Relaxed structures: Al4BAs5

In Al4BAs5, every As atom was replaced by N, P or Sb. Each began in the structure of Al4BAs5, and the atoms and the lattice relaxed within its symmetry.

Al4BAs5 (R3m), relaxed in PBEsol:
{"group": "R3m", "cell": {"a": 3.889, "c": 48.163}, "sites": [["Al", "3a", 0, 0, 0.2038], ["Al", "3a", 0, 0, 0.3988], ["Al", "3a", 0, 0, 0.8013], ["Al", "3a", 0, 0, 0.9963], ["As", "3a", 0, 0, 0.0471], ["As", "3a", 0, 0, 0.255], ["As", "3a", 0, 0, 0.4496], ["As", "3a", 0, 0, 0.6445], ["As", "3a", 0, 0, 0.8521], ["B", "3a", 0, 0, 0.6015]]}

Al4BAs5 (R3m), relaxed in HSE06:
{"group": "R3m", "cell": {"a": 3.896, "c": 48.185}, "sites": [["Al", "3a", 0, 0, 0.2037], ["Al", "3a", 0, 0, 0.3988], ["Al", "3a", 0, 0, 0.8013], ["Al", "3a", 0, 0, 0.9963], ["As", "3a", 0, 0, 0.0471], ["As", "3a", 0, 0, 0.2549], ["As", "3a", 0, 0, 0.4496], ["As", "3a", 0, 0, 0.6446], ["As", "3a", 0, 0, 0.8521], ["B", "3a", 0, 0, 0.6016]]}

Al4BN5 (R3m), unstable to distortion according to a learned potential, relaxed in PBEsol:
{"group": "R3m", "cell": {"a": 3.006, "c": 36.771}, "sites": [["Al", "3a", 0, 0, 0.204], ["Al", "3a", 0, 0, 0.3984], ["Al", "3a", 0, 0, 0.8013], ["Al", "3a", 0, 0, 0.9956], ["B", "3a", 0, 0, 0.6029], ["N", "3a", 0, 0, 0.0466], ["N", "3a", 0, 0, 0.2554], ["N", "3a", 0, 0, 0.4494], ["N", "3a", 0, 0, 0.6442], ["N", "3a", 0, 0, 0.8523]]}

Al4BN5 (R3m), unstable to distortion according to a learned potential, relaxed in HSE06:
{"group": "R3m", "cell": {"a": 2.999, "c": 36.641}, "sites": [["Al", "3a", 0, 0, 0.204], ["Al", "3a", 0, 0, 0.3984], ["Al", "3a", 0, 0, 0.8012], ["Al", "3a", 0, 0, 0.9955], ["B", "3a", 0, 0, 0.6029], ["N", "3a", 0, 0, 0.0466], ["N", "3a", 0, 0, 0.2554], ["N", "3a", 0, 0, 0.4495], ["N", "3a", 0, 0, 0.6443], ["N", "3a", 0, 0, 0.8523]]}

Al4BSb5 (R3m), relaxed in PBEsol:
{"group": "R3m", "cell": {"a": 4.223, "c": 52.333}, "sites": [["Al", "3a", 0, 0, 0.0036], ["Al", "3a", 0, 0, 0.1986], ["Al", "3a", 0, 0, 0.6011], ["Al", "3a", 0, 0, 0.7961], ["B", "3a", 0, 0, 0.399], ["Sb", "3a", 0, 0, 0.1479], ["Sb", "3a", 0, 0, 0.3554], ["Sb", "3a", 0, 0, 0.5504], ["Sb", "3a", 0, 0, 0.7451], ["Sb", "3a", 0, 0, 0.9529]]}

Al4BSb5 (R3m), relaxed in HSE06:
{"group": "R3m", "cell": {"a": 4.232, "c": 52.383}, "sites": [["Al", "3a", 0, 0, 0.2037], ["Al", "3a", 0, 0, 0.3989], ["Al", "3a", 0, 0, 0.8013], ["Al", "3a", 0, 0, 0.9965], ["B", "3a", 0, 0, 0.6012], ["Sb", "3a", 0, 0, 0.0472], ["Sb", "3a", 0, 0, 0.2548], ["Sb", "3a", 0, 0, 0.4496], ["Sb", "3a", 0, 0, 0.6448], ["Sb", "3a", 0, 0, 0.8521]]}

Al4BP5 (R3m), held on the lattice of Al4BAs5, relaxed in r2SCAN:
{"group": "R3m", "cell": {"a": 3.901, "c": 48.132}, "sites": [["Al", "3a", 0, 0, 0.0042], ["Al", "3a", 0, 0, 0.1989], ["Al", "3a", 0, 0, 0.6015], ["Al", "3a", 0, 0, 0.7963], ["B", "3a", 0, 0, 0.3975], ["P", "3a", 0, 0, 0.1477], ["P", "3a", 0, 0, 0.3556], ["P", "3a", 0, 0, 0.5504], ["P", "3a", 0, 0, 0.745], ["P", "3a", 0, 0, 0.953]]}

Al4BP5 (R3m), held on the lattice of Al4BAs5, relaxed in PBEsol:
{"group": "R3m", "cell": {"a": 3.889, "c": 48.163}, "sites": [["Al", "3a", 0, 0, 0.0042], ["Al", "3a", 0, 0, 0.1988], ["Al", "3a", 0, 0, 0.6015], ["Al", "3a", 0, 0, 0.7961], ["B", "3a", 0, 0, 0.3976], ["P", "3a", 0, 0, 0.1476], ["P", "3a", 0, 0, 0.3559], ["P", "3a", 0, 0, 0.5504], ["P", "3a", 0, 0, 0.7447], ["P", "3a", 0, 0, 0.9531]]}

Al4BP5 (R3m), held on the lattice of Al4BAs5, relaxed in HSE06:
{"group": "R3m", "cell": {"a": 3.896, "c": 48.185}, "sites": [["Al", "3a", 0, 0, 0.2038], ["Al", "3a", 0, 0, 0.3985], ["Al", "3a", 0, 0, 0.8012], ["Al", "3a", 0, 0, 0.9957], ["B", "3a", 0, 0, 0.6025], ["P", "3a", 0, 0, 0.0469], ["P", "3a", 0, 0, 0.2552], ["P", "3a", 0, 0, 0.4496], ["P", "3a", 0, 0, 0.6442], ["P", "3a", 0, 0, 0.8523]]}
